Relaxed structures: MnCo2InN

In MnCo2InN, one In atom in 6 was replaced by Sn or Bi. All runs used one cell of 30 atoms, in which the atoms and the lattice relaxed.

MnCo2InN (P2/m), spin-polarized, not the ground state, relaxed in r2SCAN:
{"group": "P2/m", "cell": {"a": 3.887, "b": 3.885, "c": 3.905, "beta": 90.03}, "sites": [["Co", "1f", 0, 0.5, 0.5], ["Co", "1g", 0.5, 0, 0.5], ["In", "1e", 0.5, 0.5, 0], ["Mn", "1a", 0, 0, 0], ["N", "1c", 0, 0, 0.5]]}

MnCo2InN (P2/m), spin-polarized, not the ground state, relaxed in PBEsol:
{"group": "P2/m", "cell": {"a": 3.801, "b": 3.833, "c": 3.834, "beta": 90.04}, "sites": [["Co", "1e", 0.5, 0.5, 0], ["Co", "1g", 0.5, 0, 0.5], ["In", "1f", 0, 0.5, 0.5], ["Mn", "1a", 0, 0, 0], ["N", "1d", 0.5, 0, 0]]}

Sn substituting for In in MnCo2InN (P2/m), 1 in 6, spin-polarized, not the ground state, relaxed in r2SCAN:
{"group": "C2/m", "cell": {"a": 11.018, "b": 7.772, "c": 8.72, "beta": 108.67}, "sites": [["Co", "4e", 0.25, 0.25, 0], ["Co", "4i", 0.083, 0.5, 0.8327], ["Co", "4i", 0.0833, 0, 0.8307], ["Co", "4i", 0.2488, 0, 0.5008], ["Co", "8j", 0.0826, 0.2485, 0.335], ["In", "2d", 0, 0.5, 0.5], ["In", "4i", 0.1658, 0.5, 0.1663], ["In", "4i", 0.1669, 0, 0.166], ["Mn", "4g", 0, 0.2491, 0], ["Mn", "8j", 0.1669, 0.2501, 0.667], ["N", "4f", 0.25, 0.25, 0.5], ["N", "8j", 0.0834, 0.2504, 0.8338], ["Sn", "2c", 0, 0, 0.5]]}

Sn substituting for In in MnCo2InN (P2/m), 1 in 6, spin-polarized, not the ground state, relaxed in PBEsol (doubtful):
{"group": "C2/m", "cell": {"a": 10.758, "b": 7.67, "c": 8.458, "beta": 107.73}, "sites": [["Co", "4e", 0.25, 0.25, 0], ["Co", "4i", 0.0821, 0, 0.8332], ["Co", "4i", 0.0829, 0.5, 0.8346], ["Co", "4i", 0.2484, 0, 0.4996], ["Co", "8j", 0.0844, 0.2482, 0.3317], ["In", "2d", 0, 0.5, 0.5], ["In", "4i", 0.1686, 0.5, 0.1686], ["In", "4i", 0.1703, 0, 0.1688], ["Mn", "4g", 0, 0.2496, 0], ["Mn", "8j", 0.1631, 0.2465, 0.6638], ["N", "4f", 0.25, 0.25, 0.5], ["N", "8j", 0.0835, 0.2504, 0.8335], ["Sn", "2c", 0, 0, 0.5]]}

Bi substituting for In in MnCo2InN (P2/m), 1 in 6, spin-polarized, not the ground state, relaxed in r2SCAN:
{"group": "C2/m", "cell": {"a": 11.067, "b": 7.803, "c": 8.772, "beta": 108.7}, "sites": [["Bi", "2c", 0, 0, 0.5], ["Co", "4e", 0.25, 0.25, 0], ["Co", "4i", 0.0839, 0.5, 0.8344], ["Co", "4i", 0.0847, 0, 0.8381], ["Co", "4i", 0.2462, 0.5, 0.5026], ["Co", "8j", 0.0852, 0.2533, 0.3283], ["In", "2d", 0, 0.5, 0.5], ["In", "4i", 0.1657, 0, 0.1642], ["In", "4i", 0.1667, 0.5, 0.1656], ["Mn", "4g", 0, 0.2509, 0], ["Mn", "8j", 0.1689, 0.2538, 0.6694], ["N", "4f", 0.25, 0.25, 0.5], ["N", "8j", 0.0836, 0.2508, 0.8344]]}

Bi substituting for In in MnCo2InN (P2/m), 1 in 6, spin-polarized, not the ground state, relaxed in PBEsol:
{"group": "C2/m", "cell": {"a": 10.857, "b": 7.697, "c": 8.579, "beta": 108.13}, "sites": [["Bi", "2c", 0, 0, 0.5], ["Co", "4e", 0.25, 0.25, 0], ["Co", "4i", 0.0805, 0.5, 0.8385], ["Co", "4i", 0.0846, 0, 0.8488], ["Co", "4i", 0.2423, 0.5, 0.4975], ["Co", "8j", 0.0862, 0.2597, 0.3264], ["In", "2d", 0, 0.5, 0.5], ["In", "4i", 0.168, 0, 0.1694], ["In", "4i", 0.169, 0.5, 0.1636], ["Mn", "4g", 0, 0.25, 0], ["Mn", "8j", 0.1673, 0.2519, 0.6683], ["N", "4f", 0.25, 0.25, 0.5], ["N", "8j", 0.0824, 0.2496, 0.8338]]}
